Relaxed structures: Mg2V2O7

A uniaxial stress strained Mg2V2O7 along [010]. Positive strain is tensile. The atoms and the rest of the lattice relaxed, so that the only stress is the imposed one.

Mg2V2O7 (P-1), relaxed in r2SCAN+rVV10:
{"group": "P-1", "cell": {"a": 4.92, "b": 5.38, "c": 10.528, "alpha": 101.1, "beta": 102.25, "gamma": 98.54}, "sites": [["Mg", "2i", 0.0135, 0.2891, 0.084], ["Mg", "2i", 0.0741, 0.2875, 0.5832], ["O", "2i", 0.1267, 0.4606, 0.7852], ["O", "2i", 0.1915, 0.0771, 0.9316], ["O", "2i", 0.2064, 0.055, 0.4359], ["O", "2i", 0.2644, 0.6156, 0.5396], ["O", "2i", 0.2927, 0.5798, 0.0428], ["O", "2i", 0.3242, 0.2628, 0.2316], ["O", "2i", 0.3998, 0.1256, 0.7089], ["V", "2i", 0.3558, 0.2947, 0.864], ["V", "2i", 0.4628, 0.1509, 0.3588]]}

Mg2V2O7 (P-1), relaxed in HISS:
{"group": "P-1", "cell": {"a": 4.892, "b": 5.398, "c": 10.627, "alpha": 100.47, "beta": 102.67, "gamma": 98.65}, "sites": [["Mg", "2i", 0.0083, 0.2907, 0.0838], ["Mg", "2i", 0.0743, 0.2846, 0.5827], ["O", "2i", 0.1467, 0.4569, 0.7891], ["O", "2i", 0.196, 0.0813, 0.9345], ["O", "2i", 0.2141, 0.0538, 0.4396], ["O", "2i", 0.2662, 0.6134, 0.5414], ["O", "2i", 0.2945, 0.5886, 0.051], ["O", "2i", 0.3059, 0.2676, 0.2401], ["O", "2i", 0.3945, 0.1049, 0.7095], ["V", "2i", 0.362, 0.2794, 0.8603], ["V", "2i", 0.4602, 0.1574, 0.3613]]}

Mg2V2O7 (P-1), -1% uniaxial strain along [010], relaxed in HSE06:
{"group": "P-1", "cell": {"a": 4.926, "b": 5.373, "c": 10.676, "alpha": 100.55, "beta": 102.79, "gamma": 98.47}, "sites": [["Mg", "2i", 0.0103, 0.2905, 0.0839], ["Mg", "2i", 0.0743, 0.2851, 0.5835], ["O", "2i", 0.1442, 0.4603, 0.789], ["O", "2i", 0.196, 0.0803, 0.9342], ["O", "2i", 0.2142, 0.0539, 0.4396], ["O", "2i", 0.2655, 0.6128, 0.5413], ["O", "2i", 0.2943, 0.5876, 0.0499], ["O", "2i", 0.3083, 0.2664, 0.2392], ["O", "2i", 0.3942, 0.109, 0.7095], ["V", "2i", 0.3615, 0.2822, 0.861], ["V", "2i", 0.4611, 0.156, 0.3615]]}

Mg2V2O7 (P-1), -1% uniaxial strain along [010], relaxed in PBEsol:
{"group": "P-1", "cell": {"a": 4.955, "b": 5.366, "c": 10.595, "alpha": 101.04, "beta": 102.49, "gamma": 98.4}, "sites": [["Mg", "2i", 0.0147, 0.2901, 0.0844], ["Mg", "2i", 0.0737, 0.2869, 0.5842], ["O", "2i", 0.1321, 0.4615, 0.7863], ["O", "2i", 0.1926, 0.0775, 0.9336], ["O", "2i", 0.213, 0.0532, 0.4397], ["O", "2i", 0.2632, 0.6131, 0.5397], ["O", "2i", 0.2934, 0.58, 0.0433], ["O", "2i", 0.3171, 0.2647, 0.2363], ["O", "2i", 0.3977, 0.1191, 0.7115], ["V", "2i", 0.3568, 0.2924, 0.8648], ["V", "2i", 0.4641, 0.1518, 0.3613]]}

Mg2V2O7 (P-1), -1% uniaxial strain along [010], relaxed in r2SCAN:
{"group": "P-1", "cell": {"a": 4.944, "b": 5.353, "c": 10.606, "alpha": 100.87, "beta": 102.44, "gamma": 98.36}, "sites": [["Mg", "2i", 0.0143, 0.2899, 0.0842], ["Mg", "2i", 0.0738, 0.2871, 0.584], ["O", "2i", 0.1323, 0.4618, 0.7864], ["O", "2i", 0.1929, 0.0773, 0.9328], ["O", "2i", 0.2094, 0.0544, 0.4379], ["O", "2i", 0.2645, 0.6139, 0.5397], ["O", "2i", 0.2931, 0.5817, 0.0443], ["O", "2i", 0.3189, 0.2656, 0.2349], ["O", "2i", 0.398, 0.1204, 0.7097], ["V", "2i", 0.3578, 0.2916, 0.8638], ["V", "2i", 0.4625, 0.1528, 0.3605]]}

Mg2V2O7 (P-1), -0.5% uniaxial strain along [010], relaxed in HSE06:
{"group": "P-1", "cell": {"a": 4.924, "b": 5.4, "c": 10.665, "alpha": 100.65, "beta": 102.66, "gamma": 98.6}, "sites": [["Mg", "2i", 0.0089, 0.2914, 0.0841], ["Mg", "2i", 0.0731, 0.2853, 0.5831], ["O", "2i", 0.1453, 0.4581, 0.7886], ["O", "2i", 0.1958, 0.0801, 0.9347], ["O", "2i", 0.2136, 0.0537, 0.44], ["O", "2i", 0.2656, 0.6122, 0.541], ["O", "2i", 0.2939, 0.587, 0.0498], ["O", "2i", 0.3053, 0.2682, 0.24], ["O", "2i", 0.3952, 0.106, 0.71], ["V", "2i", 0.362, 0.2808, 0.8611], ["V", "2i", 0.4598, 0.1573, 0.3615]]}

Mg2V2O7 (P-1), -0.5% uniaxial strain along [010], relaxed in PBEsol:
{"group": "P-1", "cell": {"a": 4.946, "b": 5.394, "c": 10.583, "alpha": 101.09, "beta": 102.43, "gamma": 98.53}, "sites": [["Mg", "2i", 0.0132, 0.2897, 0.0842], ["Mg", "2i", 0.074, 0.287, 0.5838], ["O", "2i", 0.1317, 0.4609, 0.7862], ["O", "2i", 0.1922, 0.0781, 0.9333], ["O", "2i", 0.2123, 0.0533, 0.4393], ["O", "2i", 0.2634, 0.6141, 0.54], ["O", "2i", 0.2933, 0.5791, 0.0434], ["O", "2i", 0.3168, 0.2628, 0.2354], ["O", "2i", 0.3981, 0.1197, 0.7113], ["V", "2i", 0.3566, 0.2927, 0.8647], ["V", "2i", 0.4637, 0.151, 0.3606]]}

Mg2V2O7 (P-1), -0.5% uniaxial strain along [010], relaxed in r2SCAN:
{"group": "P-1", "cell": {"a": 4.939, "b": 5.38, "c": 10.595, "alpha": 100.99, "beta": 102.42, "gamma": 98.46}, "sites": [["Mg", "2i", 0.0132, 0.2898, 0.0841], ["Mg", "2i", 0.0738, 0.2869, 0.5835], ["O", "2i", 0.1318, 0.4608, 0.7863], ["O", "2i", 0.1926, 0.0776, 0.9327], ["O", "2i", 0.2095, 0.0544, 0.4377], ["O", "2i", 0.2641, 0.6145, 0.5401], ["O", "2i", 0.2931, 0.581, 0.0444], ["O", "2i", 0.3182, 0.2643, 0.2344], ["O", "2i", 0.3982, 0.1206, 0.7096], ["V", "2i", 0.3574, 0.2913, 0.8637], ["V", "2i", 0.4623, 0.1524, 0.36]]}

Mg2V2O7 (P-1), -0.5% uniaxial strain along [010], relaxed in r2SCAN+rVV10:
{"group": "P-1", "cell": {"a": 4.927, "b": 5.353, "c": 10.529, "alpha": 101.04, "beta": 102.25, "gamma": 98.48}, "sites": [["Mg", "2i", 0.015, 0.2895, 0.0841], ["Mg", "2i", 0.0739, 0.2876, 0.5834], ["O", "2i", 0.1249, 0.461, 0.7849], ["O", "2i", 0.1911, 0.0761, 0.9308], ["O", "2i", 0.2056, 0.0555, 0.4353], ["O", "2i", 0.2646, 0.6161, 0.5397], ["O", "2i", 0.2929, 0.5797, 0.042], ["O", "2i", 0.3269, 0.2629, 0.2308], ["O", "2i", 0.4011, 0.1283, 0.7088], ["V", "2i", 0.3554, 0.2961, 0.8642], ["V", "2i", 0.4628, 0.1504, 0.3585]]}

Mg2V2O7 (P-1), -0.5% uniaxial strain along [010], relaxed in HISS:
{"group": "P-1", "cell": {"a": 4.9, "b": 5.37, "c": 10.627, "alpha": 100.45, "beta": 102.7, "gamma": 98.54}, "sites": [["Mg", "2i", 0.0095, 0.2909, 0.084], ["Mg", "2i", 0.0742, 0.2847, 0.5831], ["O", "2i", 0.1452, 0.4578, 0.789], ["O", "2i", 0.1961, 0.0805, 0.9343], ["O", "2i", 0.2144, 0.0537, 0.4397], ["O", "2i", 0.2661, 0.6131, 0.5414], ["O", "2i", 0.2947, 0.5878, 0.0502], ["O", "2i", 0.3072, 0.2671, 0.2398], ["O", "2i", 0.3947, 0.1071, 0.7097], ["V", "2i", 0.3617, 0.2808, 0.8608], ["V", "2i", 0.4607, 0.1569, 0.3615]]}

Mg2V2O7 (P-1), +0.5% uniaxial strain along [010], relaxed in HSE06:
{"group": "P-1", "cell": {"a": 4.905, "b": 5.454, "c": 10.663, "alpha": 100.57, "beta": 102.6, "gamma": 98.77}, "sites": [["Mg", "2i", 0.0073, 0.2912, 0.0838], ["Mg", "2i", 0.074, 0.2851, 0.5824], ["O", "2i", 0.1462, 0.4554, 0.7887], ["O", "2i", 0.1959, 0.0809, 0.9349], ["O", "2i", 0.2125, 0.054, 0.4398], ["O", "2i", 0.2655, 0.6135, 0.5415], ["O", "2i", 0.2933, 0.5888, 0.0512], ["O", "2i", 0.3038, 0.266, 0.2393], ["O", "2i", 0.3952, 0.1041, 0.7093], ["V", "2i", 0.3622, 0.2781, 0.86], ["V", "2i", 0.4592, 0.1571, 0.3611]]}

Mg2V2O7 (P-1), +0.5% uniaxial strain along [010], relaxed in PBEsol:
{"group": "P-1", "cell": {"a": 4.932, "b": 5.448, "c": 10.57, "alpha": 101.24, "beta": 102.33, "gamma": 98.69}, "sites": [["Mg", "2i", 0.0112, 0.2893, 0.0841], ["Mg", "2i", 0.0739, 0.2872, 0.5832], ["O", "2i", 0.1319, 0.4587, 0.786], ["O", "2i", 0.1921, 0.0794, 0.9338], ["O", "2i", 0.2123, 0.053, 0.4395], ["O", "2i", 0.2634, 0.6149, 0.5404], ["O", "2i", 0.2928, 0.5786, 0.0438], ["O", "2i", 0.3146, 0.2606, 0.2353], ["O", "2i", 0.3982, 0.1181, 0.7116], ["V", "2i", 0.3563, 0.292, 0.8646], ["V", "2i", 0.4635, 0.1504, 0.3602]]}

Mg2V2O7 (P-1), +0.5% uniaxial strain along [010], relaxed in r2SCAN:
{"group": "P-1", "cell": {"a": 4.923, "b": 5.434, "c": 10.585, "alpha": 101.11, "beta": 102.31, "gamma": 98.64}, "sites": [["Mg", "2i", 0.011, 0.2893, 0.084], ["Mg", "2i", 0.0738, 0.2873, 0.5831], ["O", "2i", 0.1326, 0.4585, 0.7862], ["O", "2i", 0.1924, 0.0792, 0.9332], ["O", "2i", 0.2093, 0.0543, 0.4382], ["O", "2i", 0.2645, 0.6151, 0.5402], ["O", "2i", 0.2926, 0.5805, 0.0448], ["O", "2i", 0.316, 0.2627, 0.2344], ["O", "2i", 0.3984, 0.118, 0.71], ["V", "2i", 0.3574, 0.2904, 0.8636], ["V", "2i", 0.4619, 0.1521, 0.3597]]}

Mg2V2O7 (P-1), +0.5% uniaxial strain along [010], relaxed in r2SCAN+rVV10:
{"group": "P-1", "cell": {"a": 4.915, "b": 5.407, "c": 10.52, "alpha": 101.24, "beta": 102.19, "gamma": 98.62}, "sites": [["Mg", "2i", 0.0122, 0.2888, 0.0839], ["Mg", "2i", 0.0735, 0.2879, 0.5831], ["O", "2i", 0.1272, 0.4595, 0.7851], ["O", "2i", 0.1917, 0.0779, 0.932], ["O", "2i", 0.2064, 0.0548, 0.4364], ["O", "2i", 0.2648, 0.6154, 0.5393], ["O", "2i", 0.2924, 0.5789, 0.0429], ["O", "2i", 0.3222, 0.2636, 0.2321], ["O", "2i", 0.4007, 0.1235, 0.7095], ["V", "2i", 0.3558, 0.2943, 0.864], ["V", "2i", 0.4621, 0.1514, 0.3588]]}

Mg2V2O7 (P-1), +1% uniaxial strain along [010], relaxed in HSE06:
{"group": "P-1", "cell": {"a": 4.907, "b": 5.481, "c": 10.639, "alpha": 100.93, "beta": 102.4, "gamma": 98.99}, "sites": [["Mg", "2i", 0.0061, 0.2922, 0.0842], ["Mg", "2i", 0.0712, 0.2858, 0.5819], ["O", "2i", 0.1458, 0.4519, 0.7878], ["O", "2i", 0.1962, 0.0809, 0.9351], ["O", "2i", 0.2123, 0.055, 0.4401], ["O", "2i", 0.2658, 0.6134, 0.5412], ["O", "2i", 0.2932, 0.5872, 0.0501], ["O", "2i", 0.302, 0.2685, 0.2399], ["O", "2i", 0.3992, 0.102, 0.711], ["V", "2i", 0.3622, 0.2783, 0.8606], ["V", "2i", 0.4576, 0.1584, 0.3605]]}

Mg2V2O7 (P-1), +1% uniaxial strain along [010], relaxed in PBEsol:
{"group": "P-1", "cell": {"a": 4.926, "b": 5.475, "c": 10.56, "alpha": 101.36, "beta": 102.24, "gamma": 98.83}, "sites": [["Mg", "2i", 0.0098, 0.2893, 0.084], ["Mg", "2i", 0.0734, 0.2874, 0.5827], ["O", "2i", 0.1324, 0.4576, 0.7859], ["O", "2i", 0.192, 0.0799, 0.9338], ["O", "2i", 0.2118, 0.0533, 0.4395], ["O", "2i", 0.2635, 0.6152, 0.5405], ["O", "2i", 0.2926, 0.5782, 0.0438], ["O", "2i", 0.3135, 0.2605, 0.2351], ["O", "2i", 0.3992, 0.117, 0.7119], ["V", "2i", 0.3563, 0.2915, 0.8645], ["V", "2i", 0.4627, 0.1506, 0.3597]]}

Mg2V2O7 (P-1), +1% uniaxial strain along [010], relaxed in r2SCAN:
{"group": "P-1", "cell": {"a": 4.918, "b": 5.461, "c": 10.574, "alpha": 101.22, "beta": 102.25, "gamma": 98.76}, "sites": [["Mg", "2i", 0.0098, 0.2894, 0.084], ["Mg", "2i", 0.0735, 0.2871, 0.5826], ["O", "2i", 0.1328, 0.4574, 0.786], ["O", "2i", 0.1924, 0.0794, 0.9333], ["O", "2i", 0.2092, 0.0544, 0.438], ["O", "2i", 0.2641, 0.6155, 0.5405], ["O", "2i", 0.2925, 0.5803, 0.0449], ["O", "2i", 0.3151, 0.2623, 0.2343], ["O", "2i", 0.3992, 0.1177, 0.7101], ["V", "2i", 0.3572, 0.2899, 0.8634], ["V", "2i", 0.4615, 0.1522, 0.3592]]}

Mg2V2O7 (P-1), +1% uniaxial strain along [010], relaxed in r2SCAN+rVV10:
{"group": "P-1", "cell": {"a": 4.905, "b": 5.433, "c": 10.514, "alpha": 101.28, "beta": 102.14, "gamma": 98.71}, "sites": [["Mg", "2i", 0.0113, 0.2886, 0.0838], ["Mg", "2i", 0.0741, 0.2877, 0.5827], ["O", "2i", 0.1272, 0.4588, 0.785], ["O", "2i", 0.191, 0.0783, 0.9318], ["O", "2i", 0.2062, 0.0548, 0.4361], ["O", "2i", 0.2644, 0.6163, 0.5398], ["O", "2i", 0.2923, 0.5789, 0.0431], ["O", "2i", 0.3222, 0.261, 0.2314], ["O", "2i", 0.4003, 0.1241, 0.7092], ["V", "2i", 0.3555, 0.2941, 0.8639], ["V", "2i", 0.4624, 0.1505, 0.3584]]}

Mg2V2O7 (P-1), +1% uniaxial strain along [010], relaxed in HISS:
{"group": "P-1", "cell": {"a": 4.883, "b": 5.451, "c": 10.599, "alpha": 100.76, "beta": 102.49, "gamma": 98.86}, "sites": [["Mg", "2i", 0.0066, 0.2911, 0.0839], ["Mg", "2i", 0.0729, 0.2852, 0.5821], ["O", "2i", 0.1458, 0.4531, 0.7883], ["O", "2i", 0.1957, 0.0818, 0.9347], ["O", "2i", 0.2137, 0.0545, 0.4399], ["O", "2i", 0.2662, 0.6142, 0.5416], ["O", "2i", 0.2941, 0.5872, 0.0504], ["O", "2i", 0.3039, 0.2668, 0.24], ["O", "2i", 0.3972, 0.1034, 0.7107], ["V", "2i", 0.3616, 0.2791, 0.8606], ["V", "2i", 0.4591, 0.1576, 0.3607]]}

Mg2V2O7 (P-1), +1% uniaxial strain along [010], other dimensions held, relaxed in HSE06:
{"group": "P-1", "cell": {"a": 4.917, "b": 5.481, "c": 10.665, "alpha": 100.75, "beta": 102.56, "gamma": 98.86}, "sites": [["Mg", "2i", 0.0062, 0.2921, 0.0839], ["Mg", "2i", 0.0719, 0.2851, 0.5818], ["O", "2i", 0.1475, 0.4522, 0.7885], ["O", "2i", 0.1971, 0.081, 0.9353], ["O", "2i", 0.2132, 0.0548, 0.4403], ["O", "2i", 0.2659, 0.6132, 0.5416], ["O", "2i", 0.2935, 0.5893, 0.0514], ["O", "2i", 0.301, 0.2675, 0.2402], ["O", "2i", 0.3974, 0.101, 0.7101], ["V", "2i", 0.3627, 0.2763, 0.8599], ["V", "2i", 0.4581, 0.1584, 0.361]]}

Mg2V2O7 (P-1), +1% uniaxial strain along [010], other dimensions held, relaxed in PBEsol:
{"group": "P-1", "cell": {"a": 4.94, "b": 5.475, "c": 10.58, "alpha": 101.26, "beta": 102.34, "gamma": 98.71}, "sites": [["Mg", "2i", 0.0099, 0.2894, 0.084], ["Mg", "2i", 0.0732, 0.287, 0.5828], ["O", "2i", 0.1343, 0.4576, 0.7863], ["O", "2i", 0.1925, 0.0803, 0.9344], ["O", "2i", 0.2133, 0.0532, 0.4402], ["O", "2i", 0.2634, 0.6148, 0.5407], ["O", "2i", 0.293, 0.5791, 0.0445], ["O", "2i", 0.3115, 0.2612, 0.2362], ["O", "2i", 0.3984, 0.1149, 0.7121], ["V", "2i", 0.3571, 0.2902, 0.8644], ["V", "2i", 0.4628, 0.1513, 0.3603]]}

Mg2V2O7 (P-1), +1% uniaxial strain along [010], other dimensions held, relaxed in r2SCAN:
{"group": "P-1", "cell": {"a": 4.932, "b": 5.461, "c": 10.595, "alpha": 101.12, "beta": 102.36, "gamma": 98.65}, "sites": [["Mg", "2i", 0.0098, 0.2896, 0.084], ["Mg", "2i", 0.0733, 0.2868, 0.5826], ["O", "2i", 0.1347, 0.4572, 0.7864], ["O", "2i", 0.1931, 0.0797, 0.9338], ["O", "2i", 0.2106, 0.0542, 0.4387], ["O", "2i", 0.2641, 0.615, 0.5406], ["O", "2i", 0.2928, 0.5815, 0.0457], ["O", "2i", 0.3129, 0.2632, 0.2353], ["O", "2i", 0.3982, 0.1154, 0.7102], ["V", "2i", 0.358, 0.2883, 0.8632], ["V", "2i", 0.4615, 0.153, 0.3598]]}

Mg2V2O7 (P-1), +1% uniaxial strain along [010], other dimensions held, relaxed in r2SCAN+rVV10:
{"group": "P-1", "cell": {"a": 4.921, "b": 5.434, "c": 10.528, "alpha": 101.22, "beta": 102.19, "gamma": 98.64}, "sites": [["Mg", "2i", 0.0113, 0.2889, 0.0839], ["Mg", "2i", 0.0737, 0.2874, 0.5827], ["O", "2i", 0.1289, 0.4587, 0.7853], ["O", "2i", 0.1918, 0.0784, 0.9323], ["O", "2i", 0.2076, 0.0547, 0.4368], ["O", "2i", 0.2643, 0.616, 0.54], ["O", "2i", 0.2926, 0.5794, 0.0436], ["O", "2i", 0.3206, 0.2614, 0.2322], ["O", "2i", 0.3999, 0.1226, 0.7094], ["V", "2i", 0.3561, 0.2932, 0.864], ["V", "2i", 0.4625, 0.151, 0.3588]]}

Mg2V2O7 (P-1), +1% uniaxial strain along [010], other dimensions held, relaxed in HISS:
{"group": "P-1", "cell": {"a": 4.892, "b": 5.451, "c": 10.628, "alpha": 100.58, "beta": 102.62, "gamma": 98.69}, "sites": [["Mg", "2i", 0.0068, 0.291, 0.0837], ["Mg", "2i", 0.073, 0.2847, 0.582], ["O", "2i", 0.1476, 0.4534, 0.7889], ["O", "2i", 0.1968, 0.082, 0.9349], ["O", "2i", 0.2146, 0.0544, 0.4401], ["O", "2i", 0.2663, 0.6141, 0.542], ["O", "2i", 0.2944, 0.5892, 0.0517], ["O", "2i", 0.3027, 0.2663, 0.2404], ["O", "2i", 0.3961, 0.1023, 0.71], ["V", "2i", 0.3625, 0.2773, 0.86], ["V", "2i", 0.4593, 0.1578, 0.3612]]}
